Relaxed structures: AuZn

In AuZn, one Zn atom in 16 was replaced by Al, Ag or In. All runs used one cell of 32 atoms, in which the atoms and the lattice relaxed.

AuZn (Pm-3m), relaxed in rSCAN (VASP):
{"group": "Pm-3m", "cell": {"a": 3.15}, "sites": [["Au", "1a", 0, 0, 0], ["Zn", "1b", 0.5, 0.5, 0.5]]}

Al substituting for Zn in AuZn (Pm-3m), 1 in 16, relaxed in PBE (VASP):
{"group": "Fm-3m", "cell": {"a": 12.75}, "sites": [["Al", "4a", 0, 0, 0], ["Au", "32f", 0.1233, 0.1233, 0.1233], ["Au", "32f", 0.1259, 0.1259, 0.3741], ["Zn", "4b", 0, 0, 0.5], ["Zn", "8c", 0.25, 0.25, 0.25], ["Zn", "24d", 0, 0.25, 0.25], ["Zn", "24e", 0, 0, 0.2531]]}

Ag substituting for Zn in AuZn (Pm-3m), 1 in 16, relaxed in PBE (VASP):
{"group": "Fm-3m", "cell": {"a": 12.78}, "sites": [["Ag", "4a", 0, 0, 0], ["Au", "32f", 0.1235, 0.1235, 0.3765], ["Au", "32f", 0.1292, 0.1292, 0.1292], ["Zn", "4b", 0, 0, 0.5], ["Zn", "8c", 0.25, 0.25, 0.25], ["Zn", "24d", 0, 0.25, 0.25], ["Zn", "24e", 0, 0, 0.245]]}

In substituting for Zn in AuZn (Pm-3m), 1 in 16, relaxed in PBE (VASP):
{"group": "Fm-3m", "cell": {"a": 12.819}, "sites": [["Au", "32f", 0.1243, 0.1243, 0.3757], ["Au", "32f", 0.1292, 0.1292, 0.1292], ["In", "4a", 0, 0, 0], ["Zn", "4b", 0, 0, 0.5], ["Zn", "8c", 0.25, 0.25, 0.25], ["Zn", "24d", 0, 0.25, 0.25], ["Zn", "24e", 0, 0, 0.2508]]}

In substituting for Zn in AuZn (Pm-3m), 1 in 16, relaxed in rSCAN (VASP):
{"group": "Fm-3m", "cell": {"a": 12.674}, "sites": [["Au", "32f", 0.1243, 0.1243, 0.3757], ["Au", "32f", 0.1291, 0.1291, 0.1291], ["In", "4a", 0, 0, 0], ["Zn", "4b", 0, 0, 0.5], ["Zn", "8c", 0.25, 0.25, 0.25], ["Zn", "24d", 0, 0.25, 0.25], ["Zn", "24e", 0, 0, 0.2507]]}
